Computed properties of Ru3Co7Cu4 (P3m1)

The starting structure is that of Co (P6_3/mmc), with 3/14 of the Co replaced by Ru and 2/7 of the Co replaced by Cu in one ordered arrangement.

How was it computed?
We optimised the atoms and lattice with plane-wave PBEsol in our DFT code, keeping the symmetry. For comparison we relaxed it with the machine-learned potential PET-OMat-S and r2SCAN (our DFT code).

Computing times, on virtual CPUs of a shared Intel Xeon server
Method | k-points | One run
PBEsol (our DFT code) | 15×15×1 | 4.5 min on 8 CPUs
r2SCAN (our DFT code) | 15×15×1 | 5.3 min on 8 CPUs
OFR2 (VASP) | 15×15×1 | not given
PET-OMat-S | n/a | 1.1 s on 1 CPU
One run is the wall time to compute the 14-atom cell from scratch, at fixed geometry with those k-points, plus any analysis of its bands, orbitals and charges, which differs between methods.

The density of states is a broadened average over interpolated bands, and can be 20% or more from the value at the Fermi level itself. The spins were started parallel, and another order may lie lower.

Where are the atoms?
The crystal is trigonal, P3m1 (No. 156), with a = 2.557 Å, c = 28.413 Å. Its sites are Co 1a (0, 0, 0.0328), 1a (0, 0, 0.3234), 1a (0, 0, 0.4668), 1b (1/3, 2/3, 0.5339), 1a (0, 0, 0.6010), 1a (0, 0, 0.8974), 1b (1/3, 2/3, 0.9662); Cu 1b (1/3, 2/3, 0.1046), 1a (0, 0, 0.1767), 1b (1/3, 2/3, 0.3951), 1b (1/3, 2/3, 0.6728); Ru 1b (1/3, 2/3, 0.2540), 1a (0, 0, 0.7503), 1b (1/3, 2/3, 0.8250).

What is known of its stability?
At 0 K, PET-OMat-S finds no imaginary vibration at the zone centre. In PBEsol it is unstable against its elements.

What does the calculation predict?
Property | PBEsol | PET-OMat-S | r2SCAN
Formation energy (eV/atom) | 0.145 | 0.136 | 0.143
Bulk modulus (GPa) | n/a | 185 | n/a
Density of states within 0.4 eV of E_F (states/eV per atom) | 0.95 | n/a | 0.78

The hybrid HSE06 in our DFT code has no result, as its electronic state failed the program's own checks. The hybrid HSE12 in our DFT code has no result, as its electronic state failed the program's own checks.